Relaxed structures: Sn3Si3N8

In Sn3Si3N8, one N atom in 16 (next to 3 Si) was replaced by C, O or S. All runs used one cell of 28 atoms, in which the atoms and the lattice relaxed.

C substituting for N (next to 3 Si) in Sn3Si3N8 (P-6), 1 in 16, spin-polarized, relaxed in r2SCAN (VASP):
{"group": "P-6", "cell": {"a": 8.285, "c": 6.289}, "sites": [["C", "1c", "1/3", "2/3", 0], ["N", "1d", "1/3", "2/3", 0.5], ["N", "2i", "2/3", "1/3", 0.2476], ["N", "3j", 0.0046, 0.7259, 0], ["N", "3k", 0.0104, 0.7069, 0.5], ["N", "6l", 0.0512, 0.3671, 0.2522], ["Si", "3j", 0.1708, 0.4144, 0], ["Si", "3k", 0.1759, 0.4259, 0.5], ["Sn", "6l", 0.3876, 0.2272, 0.2508]]}

C substituting for N (next to 3 Si) in Sn3Si3N8 (P-6), 1 in 16, spin-polarized, relaxed in PBEsol (VASP):
{"group": "P-6", "cell": {"a": 8.272, "c": 6.289}, "sites": [["C", "1c", "1/3", "2/3", 0], ["N", "1d", "1/3", "2/3", 0.5], ["N", "2i", "2/3", "1/3", 0.2474], ["N", "3j", 0.0072, 0.7322, 0], ["N", "3k", 0.0133, 0.7127, 0.5], ["N", "6l", 0.0471, 0.3686, 0.252], ["Si", "3j", 0.1674, 0.4148, 0], ["Si", "3k", 0.1718, 0.426, 0.5], ["Sn", "6l", 0.3879, 0.2311, 0.2505]]}

O substituting for N (next to 3 Si) in Sn3Si3N8 (P-6), 1 in 16, spin-polarized, relaxed in r2SCAN (VASP):
{"group": "P-6", "cell": {"a": 8.268, "c": 6.286}, "sites": [["N", "1d", "1/3", "2/3", 0.5], ["N", "2i", "2/3", "1/3", 0.2505], ["N", "3j", 0.0132, 0.7125, 0], ["N", "3k", 0.0121, 0.7241, 0.5], ["N", "6l", 0.0551, 0.3779, 0.2483], ["O", "1c", "1/3", "2/3", 0], ["Si", "3j", 0.1685, 0.4183, 0], ["Si", "3k", 0.1762, 0.4266, 0.5], ["Sn", "6l", 0.3875, 0.2274, 0.2507]]}

O substituting for N (next to 3 Si) in Sn3Si3N8 (P-6), 1 in 16, spin-polarized, relaxed in PBEsol (VASP):
{"group": "P-6", "cell": {"a": 8.248, "c": 6.295}, "sites": [["N", "1d", "1/3", "2/3", 0.5], ["N", "2i", "2/3", "1/3", 0.2503], ["N", "3j", 0.0159, 0.7188, 0], ["N", "3k", 0.0148, 0.7308, 0.5], ["N", "6l", 0.0508, 0.3793, 0.2486], ["O", "1c", "1/3", "2/3", 0], ["Si", "3j", 0.1642, 0.4184, 0], ["Si", "3k", 0.1721, 0.4264, 0.5], ["Sn", "6l", 0.3876, 0.2314, 0.251]]}

S substituting for N (next to 3 Si) in Sn3Si3N8 (P-6), 1 in 16, spin-polarized, relaxed in r2SCAN (VASP):
{"group": "P-6", "cell": {"a": 8.491, "c": 6.274}, "sites": [["N", "1b", 0, 0, 0.5], ["N", "2h", "1/3", "2/3", 0.2446], ["N", "3j", 0.397, 0.3376, 0], ["N", "3k", 0.345, 0.3206, 0.5], ["N", "6l", 0.3144, 0.031, 0.2538], ["S", "1a", 0, 0, 0], ["Si", "3j", 0.2909, 0.108, 0], ["Si", "3k", 0.2399, 0.0867, 0.5], ["Sn", "6l", 0.0597, 0.5633, 0.255]]}

S substituting for N (next to 3 Si) in Sn3Si3N8 (P-6), 1 in 16, spin-polarized, relaxed in PBEsol (VASP):
{"group": "P-6", "cell": {"a": 8.476, "c": 6.28}, "sites": [["N", "1b", 0, 0, 0.5], ["N", "2h", "1/3", "2/3", 0.2442], ["N", "3j", 0.4004, 0.3358, 0], ["N", "3k", 0.3465, 0.3183, 0.5], ["N", "6l", 0.313, 0.0261, 0.2541], ["S", "1a", 0, 0, 0], ["Si", "3j", 0.2912, 0.1044, 0], ["Si", "3k", 0.2395, 0.0829, 0.5], ["Sn", "6l", 0.0599, 0.5665, 0.2546]]}
